Relaxed structures: Zr2Co2Al

In Zr2Co2Al, a fraction x of the Al atoms was replaced by Ga. Every composition used one cell of 10 atoms with 2 of these sites, and the atoms and the lattice relaxed.

Zr2Co2Al (C2/m), relaxed in r2SCAN (VASP):
{"group": "C2/m", "cell": {"a": 8.533, "b": 5.231, "c": 4.017, "beta": 118.06}, "sites": [["Al", "2c", 0, 0, 0.5], ["Co", "4g", 0, 0.2688, 0], ["Zr", "4i", 0.2036, 0.5, 0.7036]]}

Zr2Co2Al (started in C2/m), relaxed in PBEsol (VASP) (doubtful: it relaxed to a cell whose proportions differ from the given one's by over 8%):
{"group": "Immm", "cell": {"a": 3.986, "b": 5.191, "c": 7.498}, "sites": [["Al", "2b", 0, 0.5, 0.5], ["Co", "4g", 0, 0.2701, 0], ["Zr", "4i", 0, 0, 0.2966]]}

Zr2Co2Ga (C2/m), relaxed in r2SCAN (VASP):
{"group": "C2/m", "cell": {"a": 8.536, "b": 5.213, "c": 3.984, "beta": 117.81}, "sites": [["Co", "4g", 0, 0.27, 0], ["Ga", "2c", 0, 0, 0.5], ["Zr", "4i", 0.2034, 0.5, 0.7034]]}

Zr2Co2Ga (started in C2/m), relaxed in PBEsol (VASP) (doubtful: it relaxed to a cell whose proportions differ from the given one's by over 8%):
{"group": "Immm", "cell": {"a": 3.952, "b": 5.17, "c": 7.518}, "sites": [["Co", "4g", 0, 0.2716, 0], ["Ga", "2b", 0, 0.5, 0.5], ["Zr", "4i", 0, 0, 0.2964]]}
